Orthorhombic Fe3PtB2 from first principles

This crystal was built from Fe3NiB2 (Fmm2; itself made from Fe2B by substitution) by replacing Ni by Pt.

We optimised the atoms and lattice with plane-wave PBEsol in VASP, keeping the symmetry. We then ran TPSS (Quantum ESPRESSO) on the result. For comparison we relaxed it with the machine-learned potential PET-OMat-S.

Computing times, on virtual CPUs of a shared server
Method | k-points | One run
PBEsol (VASP) | 11×11×11 | not given
TPSS (Quantum ESPRESSO) | 11×11×11 | 19 min on 16 CPUs
PET-OMat-S | n/a | under 1 s on 1 CPU
One run is the wall time to compute the 6-atom cell from scratch, at fixed geometry with those k-points, plus any analysis of its bands, orbitals and charges, which differs between methods.

The density of states is a broadened average over interpolated bands, and can be 20% or more from the value at the Fermi level itself. The spins were started parallel, and another order may lie lower.

The crystal is orthorhombic (Fmm2). Its primitive cell in POSCAR format:
Fe3PtB2
1.0
0 3.6138 3.6918
2.1718 0 3.6918
2.1718 3.6138 0
B Fe Pt
2 3 1
Direct
0.255 0.255 0.245
0.755 0.755 0.745
0.3305 0.3305 0.6695
0.1657 0.8318 0.1682
0.8318 0.1657 0.8343
0.6622 0.6622 0.3378

At 0 K, PET-OMat-S finds it unstable, with imaginary vibration at the zone centre (down to 120i cm⁻¹).

Formation energy (eV/atom): PBEsol gives −0.254, PET-OMat-S gives −0.178
Spin moment per atom (μB): PBEsol gives 1.05, TPSS gives 1.17
Volume per atom (Å³): PBEsol gives 9.66, PET-OMat-S gives 10.04
Density of states at E_F (states/eV per atom): PBEsol gives 0.60, TPSS gives 0.46

It has no band gap in PBEsol, and the states at the Fermi level are mainly Fe d.